Relaxed structures: MgMoO4

The crystal structure of MgMoO4 was changed from Cmcm to P2/c, I41/amd or C2/c. The composition was held, and the atoms and the lattice relaxed within each structure's symmetry.

MgMoO4 (Cmcm), relaxed in r2SCAN+rVV10:
{"group": "Cmcm", "cell": {"a": 5.729, "b": 8.548, "c": 6.289}, "sites": [["Mg", "4a", 0, 0, 0], ["Mo", "4c", 0, 0.358, 0.75], ["O", "8f", 0, 0.2393, 0.5265], ["O", "8g", 0.242, 0.0209, 0.25]]}

MgMoO4 (Cmcm), relaxed in rVV10:
{"group": "Cmcm", "cell": {"a": 5.791, "b": 8.657, "c": 6.382}, "sites": [["Mg", "4a", 0, 0, 0], ["Mo", "4c", 0, 0.3574, 0.75], ["O", "8f", 0, 0.2385, 0.5275], ["O", "8g", 0.2414, 0.0219, 0.25]]}

MgMoO4 (P2/c), relaxed in r2SCAN+rVV10:
{"group": "P2/c", "cell": {"a": 4.675, "b": 5.677, "c": 4.873, "beta": 90.08}, "sites": [["Mg", "2e", 0, 0.1764, 0.75], ["Mo", "2f", 0.5, 0.3102, 0.25], ["O", "4g", 0.2435, 0.1205, 0.403], ["O", "4g", 0.2826, 0.3936, 0.9403]]}

MgMoO4 (P2/c), relaxed in rVV10:
{"group": "P2/c", "cell": {"a": 4.72, "b": 5.763, "c": 4.942, "beta": 90.03}, "sites": [["Mg", "2e", 0, 0.1769, 0.75], ["Mo", "2f", 0.5, 0.3106, 0.25], ["O", "4g", 0.2431, 0.121, 0.4029], ["O", "4g", 0.2822, 0.3925, 0.9402]]}

MgMoO4 (I41/amd), unstable to distortion according to a learned potential, relaxed in r2SCAN+rVV10:
{"group": "I4_1/amd", "origin": 2, "cell": {"a": 6.712, "c": 6.585}, "sites": [["Mg", "4b", 0, 0.25, 0.375], ["Mo", "4a", 0, 0.25, 0.875], ["O", "16h", 0, 0.0402, 0.7137]]}

MgMoO4 (I41/amd), unstable to distortion according to a learned potential, relaxed in rVV10:
{"group": "I4_1/amd", "origin": 2, "cell": {"a": 6.757, "c": 6.735}, "sites": [["Mg", "4b", 0, 0.25, 0.375], ["Mo", "4a", 0, 0.25, 0.875], ["O", "16h", 0, 0.0385, 0.716]]}

MgMoO4 (C2/c), unstable to distortion according to a learned potential, relaxed in r2SCAN+rVV10:
{"group": "C2/c", "cell": {"a": 6.279, "b": 12.011, "c": 4.829, "beta": 130.02}, "sites": [["Mg", "4e", 0, 0.0901, 0.75], ["Mo", "4e", 0, 0.4008, 0.25], ["O", "8f", 0.2171, 0.3174, 0.2318], ["O", "8f", 0.2441, 0.4587, 0.7204]]}
